Relaxed structures: GaAl5As6

In GaAl5As6, every As atom was replaced by P or Sb. Each began in the structure of GaAl5As6, and the atoms and the lattice relaxed within its symmetry.

GaAl5As6 (P3m1), relaxed in PBE (VASP):
{"group": "P3m1", "cell": {"a": 4.056, "c": 19.854}, "sites": [["Al", "1a", 0, 0, 0.5], ["Al", "1b", "1/3", "2/3", 0.167], ["Al", "1b", "1/3", "2/3", 0.6666], ["Al", "1c", "2/3", "1/3", 0.3335], ["Al", "1c", "2/3", "1/3", 0.8333], ["As", "1a", 0, 0, 0.375], ["As", "1a", 0, 0, 0.8745], ["As", "1b", "1/3", "2/3", 0.0421], ["As", "1b", "1/3", "2/3", 0.5416], ["As", "1c", "2/3", "1/3", 0.2084], ["As", "1c", "2/3", "1/3", 0.7082], ["Ga", "1a", 0, 0, 0.9998]]}

GaAl5As6 (P3m1), relaxed in LDA (CP2K):
{"group": "P3m1", "cell": {"a": 3.982, "c": 19.488}, "sites": [["Al", "1a", 0, 0, 0.5], ["Al", "1b", "1/3", "2/3", 0.1666], ["Al", "1b", "1/3", "2/3", 0.6668], ["Al", "1c", "2/3", "1/3", 0.3333], ["Al", "1c", "2/3", "1/3", 0.8337], ["As", "1a", 0, 0, 0.3749], ["As", "1a", 0, 0, 0.8748], ["As", "1b", "1/3", "2/3", 0.0417], ["As", "1b", "1/3", "2/3", 0.5417], ["As", "1c", "2/3", "1/3", 0.2081], ["As", "1c", "2/3", "1/3", 0.7085], ["Ga", "1a", 0, 0, 0.9998]]}

GaAl5P6 (P3m1), relaxed in PBE (VASP):
{"group": "P3m1", "cell": {"a": 3.894, "c": 19.064}, "sites": [["Al", "1a", 0, 0, 0.5], ["Al", "1b", "1/3", "2/3", 0.1668], ["Al", "1b", "1/3", "2/3", 0.6667], ["Al", "1c", "2/3", "1/3", 0.3333], ["Al", "1c", "2/3", "1/3", 0.8334], ["Ga", "1a", 0, 0, 0.9999], ["P", "1a", 0, 0, 0.375], ["P", "1a", 0, 0, 0.8747], ["P", "1b", "1/3", "2/3", 0.042], ["P", "1b", "1/3", "2/3", 0.5416], ["P", "1c", "2/3", "1/3", 0.2083], ["P", "1c", "2/3", "1/3", 0.7083]]}

GaAl5P6 (P3m1), relaxed in LDA (CP2K):
{"group": "P3m1", "cell": {"a": 3.837, "c": 18.783}, "sites": [["Al", "1a", 0, 0, 0.5], ["Al", "1b", "1/3", "2/3", 0.1664], ["Al", "1b", "1/3", "2/3", 0.6669], ["Al", "1c", "2/3", "1/3", 0.3331], ["Al", "1c", "2/3", "1/3", 0.8339], ["Ga", "1a", 0, 0, 0], ["P", "1a", 0, 0, 0.3749], ["P", "1a", 0, 0, 0.8751], ["P", "1b", "1/3", "2/3", 0.0415], ["P", "1b", "1/3", "2/3", 0.5417], ["P", "1c", "2/3", "1/3", 0.208], ["P", "1c", "2/3", "1/3", 0.7086]]}

GaAl5Sb6 (P3m1), relaxed in PBE (VASP):
{"group": "P3m1", "cell": {"a": 4.406, "c": 21.559}, "sites": [["Al", "1a", 0, 0, 0.5], ["Al", "1b", "1/3", "2/3", 0.1665], ["Al", "1b", "1/3", "2/3", 0.6668], ["Al", "1c", "2/3", "1/3", 0.3332], ["Al", "1c", "2/3", "1/3", 0.8337], ["Ga", "1a", 0, 0, 0.9999], ["Sb", "1a", 0, 0, 0.3749], ["Sb", "1a", 0, 0, 0.8751], ["Sb", "1b", "1/3", "2/3", 0.0415], ["Sb", "1b", "1/3", "2/3", 0.5417], ["Sb", "1c", "2/3", "1/3", 0.2081], ["Sb", "1c", "2/3", "1/3", 0.7085]]}

GaAl5P6 (P3m1), held on the lattice of GaAl5As6, relaxed in PBE (VASP):
{"group": "P3m1", "cell": {"a": 4.056, "c": 19.854}, "sites": [["Al", "1a", 0, 0, 0.5], ["Al", "1b", "1/3", "2/3", 0.1671], ["Al", "1b", "1/3", "2/3", 0.6665], ["Al", "1c", "2/3", "1/3", 0.3335], ["Al", "1c", "2/3", "1/3", 0.8331], ["Ga", "1a", 0, 0, 0], ["P", "1a", 0, 0, 0.3751], ["P", "1a", 0, 0, 0.8743], ["P", "1b", "1/3", "2/3", 0.0424], ["P", "1b", "1/3", "2/3", 0.5415], ["P", "1c", "2/3", "1/3", 0.2085], ["P", "1c", "2/3", "1/3", 0.708]]}

GaAl5P6 (P3m1), held on the lattice of GaAl5As6, relaxed in r2SCAN (VASP):
{"group": "P3m1", "cell": {"a": 4.015, "c": 19.652}, "sites": [["Al", "1a", 0, 0, 0.5001], ["Al", "1b", "1/3", "2/3", 0.1667], ["Al", "1b", "1/3", "2/3", 0.6668], ["Al", "1c", "2/3", "1/3", 0.3334], ["Al", "1c", "2/3", "1/3", 0.8336], ["Ga", "1a", 0, 0, 0.9997], ["P", "1a", 0, 0, 0.375], ["P", "1a", 0, 0, 0.8747], ["P", "1b", "1/3", "2/3", 0.0418], ["P", "1b", "1/3", "2/3", 0.5417], ["P", "1c", "2/3", "1/3", 0.2082], ["P", "1c", "2/3", "1/3", 0.7084]]}

GaAl5P6 (P3m1), held on the lattice of GaAl5As6, relaxed in LDA (CP2K):
{"group": "P3m1", "cell": {"a": 3.982, "c": 19.488}, "sites": [["Al", "1a", 0, 0, 0.5], ["Al", "1b", "1/3", "2/3", 0.1664], ["Al", "1b", "1/3", "2/3", 0.6668], ["Al", "1c", "2/3", "1/3", 0.3332], ["Al", "1c", "2/3", "1/3", 0.8338], ["Ga", "1a", 0, 0, 0.9998], ["P", "1a", 0, 0, 0.3749], ["P", "1a", 0, 0, 0.875], ["P", "1b", "1/3", "2/3", 0.0416], ["P", "1b", "1/3", "2/3", 0.5417], ["P", "1c", "2/3", "1/3", 0.208], ["P", "1c", "2/3", "1/3", 0.7086]]}
